Relaxed structures: La2YLuO6

A uniaxial stress strained La2YLuO6 along [0001]. Positive strain is tensile. The atoms and the rest of the lattice relaxed, so that the only stress is the imposed one.

La2YLuO6 (P3m1), -0.5% uniaxial strain along [0001], relaxed in PBE (VASP):
{"group": "P3m1", "cell": {"a": 3.802, "c": 11.999}, "sites": [["La", "1c", "2/3", "1/3", 0.3835], ["La", "1c", "2/3", "1/3", 0.8878], ["Lu", "1b", "1/3", "2/3", 0.1325], ["O", "1a", 0, 0, 0.002], ["O", "1a", 0, 0, 0.4983], ["O", "1b", "1/3", "2/3", 0.3137], ["O", "1b", "1/3", "2/3", 0.8178], ["O", "1c", "2/3", "1/3", 0.1647], ["O", "1c", "2/3", "1/3", 0.6672], ["Y", "1b", "1/3", "2/3", 0.6326]]}

La2YLuO6 (P3m1), +0.5% uniaxial strain along [0001], relaxed in PBE (VASP):
{"group": "P3m1", "cell": {"a": 3.794, "c": 12.119}, "sites": [["La", "1c", "2/3", "1/3", 0.3835], ["La", "1c", "2/3", "1/3", 0.8878], ["Lu", "1b", "1/3", "2/3", 0.133], ["O", "1a", 0, 0, 0.0017], ["O", "1a", 0, 0, 0.498], ["O", "1b", "1/3", "2/3", 0.3133], ["O", "1b", "1/3", "2/3", 0.8173], ["O", "1c", "2/3", "1/3", 0.165], ["O", "1c", "2/3", "1/3", 0.6674], ["Y", "1b", "1/3", "2/3", 0.633]]}

La2YLuO6 (P3m1), +1% uniaxial strain along [0001], relaxed in PBE (VASP):
{"group": "P3m1", "cell": {"a": 3.79, "c": 12.18}, "sites": [["La", "1c", "2/3", "1/3", 0.3836], ["La", "1c", "2/3", "1/3", 0.8878], ["Lu", "1b", "1/3", "2/3", 0.1333], ["O", "1a", 0, 0, 0.0016], ["O", "1a", 0, 0, 0.4978], ["O", "1b", "1/3", "2/3", 0.3131], ["O", "1b", "1/3", "2/3", 0.8171], ["O", "1c", "2/3", "1/3", 0.1651], ["O", "1c", "2/3", "1/3", 0.6674], ["Y", "1b", "1/3", "2/3", 0.6332]]}

La2YLuO6 (P3m1), +1% uniaxial strain along [0001], other dimensions held, relaxed in PBE (VASP):
{"group": "P3m1", "cell": {"a": 3.798, "c": 12.18}, "sites": [["La", "1c", "2/3", "1/3", 0.3836], ["La", "1c", "2/3", "1/3", 0.8879], ["Lu", "1b", "1/3", "2/3", 0.1335], ["O", "1a", 0, 0, 0.0013], ["O", "1a", 0, 0, 0.4975], ["O", "1b", "1/3", "2/3", 0.3132], ["O", "1b", "1/3", "2/3", 0.8172], ["O", "1c", "2/3", "1/3", 0.165], ["O", "1c", "2/3", "1/3", 0.6673], ["Y", "1b", "1/3", "2/3", 0.6335]]}
